Orthorhombic TaNbFe from first principles

TaNbFe was built from TaNbNi (Fmmm) by replacing Ni by Fe.

We optimised the atoms and lattice with plane-wave r2SCAN in our DFT code, keeping the symmetry. For comparison we relaxed it with the hybrid HSE06 (our DFT code) and PBEsol (our DFT code).

Computing times, on virtual CPUs of a shared AMD EPYC server
Method | k-points | One run
r2SCAN (our DFT code) | 9×9×9 | 53 s on 1 CPU
r2SCAN (VASP) | 9×9×9 | not given
PBEsol (our DFT code) | 9×9×9 | 36 s on 1 CPU
r2SCAN-L (VASP) | 9×9×9 | not given
r2SCAN (our DFT code, second run) | 9×9×9 | 38 s on 1 CPU
HSEsol (our DFT code) | 7×7×7 | 49 s on 4 CPUs
HSE06 (our DFT code) | 7×7×7 | 41 s on 4 CPUs
One run is the wall time to compute the 6-atom cell from scratch, at fixed geometry with those k-points, plus any analysis of its bands, orbitals and charges, which differs between methods.

The properties listed below are for a state with no moment on Fe. HSE06 tends to make a metal's bands too wide and its moments too large, so a GGA is often nearer to measurement. The density of states is a broadened average over interpolated bands, and can be 20% or more from the value at the Fermi level itself.

Formation energy (eV/atom): r2SCAN gives 0.077, HSE06 gives 0.361, PBEsol gives −0.126
Volume per atom (Å³): r2SCAN gives 15.51, HSE06 gives 15.37, PBEsol gives 15.20
Bulk modulus (GPa): PBEsol gives 225
Density of states at E_F (states/eV per atom): r2SCAN gives 0.96, HSE06 gives 0.59, PBEsol gives 1.09
Shear modulus (GPa): PBEsol gives 59
Debye temperature from elasticity (K): PBEsol gives 301

It has no band gap in r2SCAN, and the states at the Fermi level are mainly Fe d, Nb d and Ta d. It has none in HSEsol or HSE06 either. The machine-learned potential SevenNet-l3i5 disagrees on the shear modulus, giving 17 GPa.

At 0 K, PBEsol finds no imaginary vibration at the zone centre, though HSE06 finds it unstable, with imaginary vibration at the zone centre (down to 70i cm⁻¹). In r2SCAN it is unstable against its elements.

The crystal is orthorhombic (Fmmm). Its primitive cell in JSON:
{"lattice_angstrom": [[0.0, 4.2217, 4.2725], [2.5793, 0.0, 4.2725], [2.5793, 4.2217, 0.0]], "species": ["Fe", "Fe", "Nb", "Nb", "Ta", "Ta"], "fractional": [[0.25, 0.25, 0.25], [0.75, 0.75, 0.75], [0.3358, 0.6642, 0.3358], [0.6642, 0.3358, 0.6642], [0.1655, 0.1655, 0.8345], [0.8345, 0.8345, 0.1655]]}